Relaxed structures: HfZr3Si8

The Zr and Hf atoms of HfZr3Si8 were arranged in different patterns on the sites that they share. All patterns used one cell of 24 atoms with 8 of these sites, and the atoms and the lattice relaxed.

HfZr3Si8 (P-1), relaxed in PBEsol:
{"group": "P-1", "cell": {"a": 7.301, "b": 7.338, "c": 8.327, "alpha": 102.73, "beta": 116.0, "gamma": 90.0}, "sites": [["Hf", "2i", 0.02, 0.9476, 0.29], ["Si", "2i", 0.1241, 0.8755, 0.9993], ["Si", "2i", 0.1243, 0.3741, 0.9987], ["Si", "2i", 0.1787, 0.2759, 0.6084], ["Si", "2i", 0.1787, 0.7782, 0.6083], ["Si", "2i", 0.3201, 0.7237, 0.3912], ["Si", "2i", 0.3203, 0.222, 0.3915], ["Si", "2i", 0.3743, 0.1249, 0.9999], ["Si", "2i", 0.3751, 0.625, 0.0003], ["Zr", "2i", 0.0205, 0.4476, 0.2908], ["Zr", "2i", 0.4797, 0.5523, 0.7091], ["Zr", "2i", 0.4798, 0.0523, 0.7096]]}

HfZr3Si8 (Cm), Imm2 order, relaxed in r2SCAN:
{"group": "Cm", "cell": {"a": 15.247, "b": 7.318, "c": 3.681, "beta": 103.97}, "sites": [["Hf", "2a", 0.2309, 0.5, 0.1059], ["Si", "2a", 0.0738, 0, 0.4487], ["Si", "2a", 0.0741, 0.5, 0.449], ["Si", "2a", 0.3735, 0.5, 0.7483], ["Si", "2a", 0.3745, 0, 0.7494], ["Si", "4b", 0.178, 0.251, 0.5529], ["Si", "4b", 0.3747, 0.2508, 0.2496], ["Zr", "2a", 0.2307, 0, 0.1056], ["Zr", "4b", 0.0191, 0.2498, 0.8939]]}

HfZr3Si8 (Cm), Imm2 order, relaxed in PBEsol:
{"group": "Cm", "cell": {"a": 14.969, "b": 7.301, "c": 3.669, "beta": 104.19}, "sites": [["Hf", "2a", 0.2298, 0.5, 0.1047], ["Si", "2a", 0.0714, 0, 0.4462], ["Si", "2a", 0.0717, 0.5, 0.4466], ["Si", "2a", 0.3738, 0.5, 0.7486], ["Si", "2a", 0.3746, 0, 0.7494], ["Si", "4b", 0.1801, 0.2509, 0.555], ["Si", "4b", 0.3748, 0.2507, 0.2498], ["Zr", "2a", 0.2296, 0, 0.1045], ["Zr", "4b", 0.0202, 0.2499, 0.8951]]}

HfZr3Si8 (Pm), relaxed in r2SCAN:
{"group": "Pm", "cell": {"a": 7.361, "b": 3.659, "c": 7.624, "beta": 103.97}, "sites": [["Hf", "1a", 0.0531, 0, 0.212], ["Si", "1a", 0.2236, 0, 0.8982], ["Si", "1a", 0.3738, 0, 0.4984], ["Si", "1a", 0.7257, 0, 0.898], ["Si", "1a", 0.8755, 0, 0.4979], ["Si", "1b", 0.1249, 0.5, 0.4988], ["Si", "1b", 0.275, 0.5, 0.1061], ["Si", "1b", 0.625, 0.5, 0.5002], ["Si", "1b", 0.7781, 0.5, 0.1059], ["Zr", "1a", 0.5528, 0, 0.2114], ["Zr", "1b", 0.4471, 0.5, 0.7888], ["Zr", "1b", 0.9473, 0.5, 0.7878]]}

HfZr3Si8 (Pm), relaxed in PBEsol:
{"group": "Pm", "cell": {"a": 7.338, "b": 3.651, "c": 7.485, "beta": 104.19}, "sites": [["Hf", "1a", 0.0525, 0, 0.2097], ["Si", "1a", 0.2226, 0, 0.8934], ["Si", "1a", 0.3741, 0, 0.4987], ["Si", "1a", 0.7242, 0, 0.8931], ["Si", "1a", 0.8754, 0, 0.4984], ["Si", "1b", 0.1249, 0.5, 0.499], ["Si", "1b", 0.2765, 0.5, 0.1103], ["Si", "1b", 0.625, 0.5, 0.5003], ["Si", "1b", 0.7788, 0.5, 0.1101], ["Zr", "1a", 0.5523, 0, 0.2093], ["Zr", "1b", 0.4477, 0.5, 0.791], ["Zr", "1b", 0.9478, 0.5, 0.7902]]}
